Tetragonal HfTa4Si3 from first principles

The starting structure is that of TiV4Si3 (I4/mcm), with V replaced by Ta and Ti replaced by Hf.

How was it computed?
We optimised the atoms and lattice with plane-wave r2SCAN in our DFT code, keeping the symmetry. We then ran the hybrid HSE06 (our DFT code) on the result. For comparison we relaxed it with PBEsol (our DFT code) and the machine-learned potential PET-OMat-S.

Computing times, on virtual CPUs of a shared AMD EPYC server
Method | k-points | One run
r2SCAN (our DFT code) | 7×7×7 | 92 s on 2 CPUs
r2SCAN (VASP) | 7×7×7 | not given
PBEsol (our DFT code) | 7×7×7 | 85 s on 1 CPU
TM (VASP) | 7×7×7 | not given
r2SCAN+SOC (our DFT code) | 7×7×7 | 1.9 min on 4 CPUs
HISS (our DFT code) | 7×7×7 | 2.8 min on 16 CPUs
HSE06 (our DFT code) | 7×7×7 | 89 s on 16 CPUs
PET-OMat-S | n/a | under 1 s on 1 CPU
One run is the wall time to compute the 16-atom cell from scratch, at fixed geometry with those k-points, plus any analysis of its bands, orbitals and charges, which differs between methods.

HSE06 tends to make a metal's bands too wide and its moments too large, so a GGA is often nearer to measurement. The density of states is a broadened average over interpolated bands, and can be 20% or more from the value at the Fermi level itself.

What does the calculation predict?
Property | r2SCAN | HSE06 | PBEsol | PET-OMat-S
Formation energy (eV/atom) | −0.566 | n/a | −0.592 | −0.527
Volume per atom (Å³) | 16.12 | n/a | 15.90 | 16.32
Bulk modulus (GPa) | n/a | n/a | 205 | 191
Density of states within 0.4 eV of E_F (states/eV per atom) | 0.55 | 0.48 | 0.58 | n/a
Shear modulus (GPa) | n/a | n/a | 103 | 103
Debye temperature from elasticity (K) | n/a | n/a | 373 | 374

It has no band gap in r2SCAN, and the states at the Fermi level are mainly Ta d. It has none in HISS or HSE06 either.

What is known of its stability?
At 0 K, PBEsol finds no imaginary vibration at the zone centre.

Where are the atoms?
The crystal is tetragonal, I4/mcm (No. 140), with a = 10.079 Å, c = 5.077 Å. Its sites are Si 8h (0.3325, 0.1675, 0), 4a (0, 0, 1/4); Hf 4b (0, 1/2, 1/4); Ta 16k (0.0750, 0.2168, 0).